Relaxed structures: YAsTe

Hydrostatic pressure was applied to YAsTe. The atoms and the lattice relaxed at each pressure.

YAsTe (P4/nmm), relaxed in rev-vdW-DF2 (VASP):
{"group": "P4/nmm", "origin": 2, "cell": {"a": 4.066, "c": 9.009}, "sites": [["As", "2a", 0.25, 0.75, 0], ["Te", "2c", 0.25, 0.25, 0.3741], ["Y", "2c", 0.25, 0.25, 0.7466]]}

YAsTe (P4/nmm), relaxed in vdW-DF2 (VASP):
{"group": "P4/nmm", "origin": 2, "cell": {"a": 4.217, "c": 9.441}, "sites": [["As", "2a", 0.25, 0.75, 0], ["Te", "2c", 0.25, 0.25, 0.3693], ["Y", "2c", 0.25, 0.25, 0.7481]]}

YAsTe (P4/nmm), relaxed in AM05 (SIESTA):
{"group": "P4/nmm", "origin": 2, "cell": {"a": 4.035, "c": 8.94}, "sites": [["As", "2a", 0.25, 0.75, 0], ["Te", "2c", 0.25, 0.25, 0.3757], ["Y", "2c", 0.25, 0.25, 0.747]]}

YAsTe (P4/nmm), at 1.5 GPa, relaxed in PBEsol (our DFT code):
{"group": "P4/nmm", "origin": 2, "cell": {"a": 3.997, "c": 8.868}, "sites": [["As", "2a", 0.25, 0.75, 0], ["Te", "2c", 0.25, 0.25, 0.3765], ["Y", "2c", 0.25, 0.25, 0.7467]]}

YAsTe (P4/nmm), at 1.5 GPa, relaxed in rev-vdW-DF2 (VASP):
{"group": "P4/nmm", "origin": 2, "cell": {"a": 4.042, "c": 8.931}, "sites": [["As", "2a", 0.25, 0.75, 0], ["Te", "2c", 0.25, 0.25, 0.3749], ["Y", "2c", 0.25, 0.25, 0.7463]]}

YAsTe (P4/nmm), at 1.5 GPa, relaxed in r2SCAN (VASP):
{"group": "P4/nmm", "origin": 2, "cell": {"a": 4.045, "c": 9.067}, "sites": [["As", "2a", 0.25, 0.75, 0], ["Te", "2c", 0.25, 0.25, 0.3736], ["Y", "2c", 0.25, 0.25, 0.7474]]}

YAsTe (P4/nmm), at 1.5 GPa, relaxed in HSE06 (our DFT code):
{"group": "P4/nmm", "origin": 2, "cell": {"a": 4.016, "c": 9.063}, "sites": [["As", "2a", 0.25, 0.75, 0], ["Te", "2c", 0.25, 0.25, 0.377], ["Y", "2c", 0.25, 0.25, 0.7442]]}

YAsTe (P4/nmm), at 1.5 GPa, relaxed in AM05 (SIESTA):
{"group": "P4/nmm", "origin": 2, "cell": {"a": 4.013, "c": 8.866}, "sites": [["As", "2a", 0.25, 0.75, 0], ["Te", "2c", 0.25, 0.25, 0.376], ["Y", "2c", 0.25, 0.25, 0.7467]]}

YAsTe (P4/nmm), at 3 GPa, relaxed in PBEsol (our DFT code):
{"group": "P4/nmm", "origin": 2, "cell": {"a": 3.976, "c": 8.8}, "sites": [["As", "2a", 0.25, 0.75, 0], ["Te", "2c", 0.25, 0.25, 0.3772], ["Y", "2c", 0.25, 0.25, 0.7465]]}

YAsTe (P4/nmm), at 3 GPa, relaxed in rev-vdW-DF2 (VASP):
{"group": "P4/nmm", "origin": 2, "cell": {"a": 4.019, "c": 8.861}, "sites": [["As", "2a", 0.25, 0.75, 0], ["Te", "2c", 0.25, 0.25, 0.3756], ["Y", "2c", 0.25, 0.25, 0.7461]]}

YAsTe (P4/nmm), at 3 GPa, relaxed in r2SCAN (VASP):
{"group": "P4/nmm", "origin": 2, "cell": {"a": 4.024, "c": 8.986}, "sites": [["As", "2a", 0.25, 0.75, 0], ["Te", "2c", 0.25, 0.25, 0.3745], ["Y", "2c", 0.25, 0.25, 0.747]]}

YAsTe (P4/nmm), at 3 GPa, relaxed in HSE06 (our DFT code):
{"group": "P4/nmm", "origin": 2, "cell": {"a": 3.996, "c": 8.986}, "sites": [["As", "2a", 0.25, 0.75, 0], ["Te", "2c", 0.25, 0.25, 0.3775], ["Y", "2c", 0.25, 0.25, 0.7441]]}

YAsTe (P4/nmm), at 3 GPa, relaxed in AM05 (SIESTA):
{"group": "P4/nmm", "origin": 2, "cell": {"a": 3.991, "c": 8.802}, "sites": [["As", "2a", 0.25, 0.75, 0], ["Te", "2c", 0.25, 0.25, 0.3768], ["Y", "2c", 0.25, 0.25, 0.7466]]}

YAsTe (P4/nmm), at 4.5 GPa, relaxed in PBEsol (our DFT code):
{"group": "P4/nmm", "origin": 2, "cell": {"a": 3.956, "c": 8.741}, "sites": [["As", "2a", 0.25, 0.75, 0], ["Te", "2c", 0.25, 0.25, 0.3777], ["Y", "2c", 0.25, 0.25, 0.7464]]}

YAsTe (P4/nmm), at 4.5 GPa, relaxed in rev-vdW-DF2 (VASP):
{"group": "P4/nmm", "origin": 2, "cell": {"a": 3.998, "c": 8.799}, "sites": [["As", "2a", 0.25, 0.75, 0], ["Te", "2c", 0.25, 0.25, 0.3761], ["Y", "2c", 0.25, 0.25, 0.746]]}

YAsTe (P4/nmm), at 4.5 GPa, relaxed in vdW-DF2 (VASP):
{"group": "P4/nmm", "origin": 2, "cell": {"a": 4.136, "c": 9.126}, "sites": [["As", "2a", 0.25, 0.75, 0], ["Te", "2c", 0.25, 0.25, 0.3726], ["Y", "2c", 0.25, 0.25, 0.7459]]}

YAsTe (P4/nmm), at 4.5 GPa, relaxed in r2SCAN (VASP):
{"group": "P4/nmm", "origin": 2, "cell": {"a": 4.004, "c": 8.915}, "sites": [["As", "2a", 0.25, 0.75, 0], ["Te", "2c", 0.25, 0.25, 0.3752], ["Y", "2c", 0.25, 0.25, 0.7467]]}

YAsTe (P4/nmm), at 4.5 GPa, relaxed in HSE06 (our DFT code):
{"group": "P4/nmm", "origin": 2, "cell": {"a": 3.976, "c": 8.919}, "sites": [["As", "2a", 0.25, 0.75, 0], ["Te", "2c", 0.25, 0.25, 0.3781], ["Y", "2c", 0.25, 0.25, 0.744]]}

YAsTe (P4/nmm), at 4.5 GPa, relaxed in AM05 (SIESTA):
{"group": "P4/nmm", "origin": 2, "cell": {"a": 3.971, "c": 8.746}, "sites": [["As", "2a", 0.25, 0.75, 0], ["Te", "2c", 0.25, 0.25, 0.3772], ["Y", "2c", 0.25, 0.25, 0.7465]]}
